Orthorhombic Sn4S2SeTe from first principles

Sn4S2SeTe was derived from Pb4S2SeTe (Cmmm; itself made from Pb2STe by substitution) by replacing Pb by Sn.

How was it computed?
GPAW relaxed the cell in PBEsol, with GPAW's PBE PAW data sets, plane waves to 550 eV, Gaussian smearing of 0.02 eV. A copy was also relaxed with the machine-learned potential PET-OMAD-S.

Computing times, on virtual CPUs of a shared server
Method | k-points | One run
PBEsol (GPAW) | 4×4×6 | 2.6 min on 2 CPUs
LAK (VASP) | 4×4×6 | not given
HSE06 (PySCF) | 2×2×4 | not given
PET-OMAD-S | n/a | 2.6 s on 1 CPU
One run is the wall time to compute the 8-atom cell from scratch, at fixed geometry with those k-points, plus any analysis of its bands, orbitals and charges, which differs between methods.

A machine-learned potential finds that this structure, once disturbed, distorts and gains at least 24 meV per atom. The formation energy's elemental references include the S8 molecule.

Where are the atoms?
The crystal is orthorhombic (Cmmm). Its primitive cell in extended XYZ format, in Å:
8
Lattice="-5.9357 4.1915 0 5.9357 4.1915 0 0 0 -4.201" pbc="T T T"
S 2.968 2.096 0
S -2.968 2.096 0
Se 0 4.191 -2.101
Te 0 0 -2.101
Sn 0 6.192 0
Sn -2.907 4.191 -2.101
Sn 0 2.191 0
Sn 2.907 4.191 -2.101

What does the calculation predict?
Property | Method and value
Formation energy (eV/atom) | PBEsol gives −0.367, PET-OMAD-S gives −0.371
Volume per atom (Å³) | PBEsol gives 26.13, PET-OMAD-S gives 26.29
Bulk modulus (GPa) | PET-OMAD-S gives 51

It has no band gap in PBEsol. Local-orbital PBE in the program CP2K disagrees on the volume per atom, giving 28.17 Å³.

What is known of its stability?
At 0 K, PET-OMAD-S finds it unstable, with imaginary vibration at the zone centre (down to 89i cm⁻¹).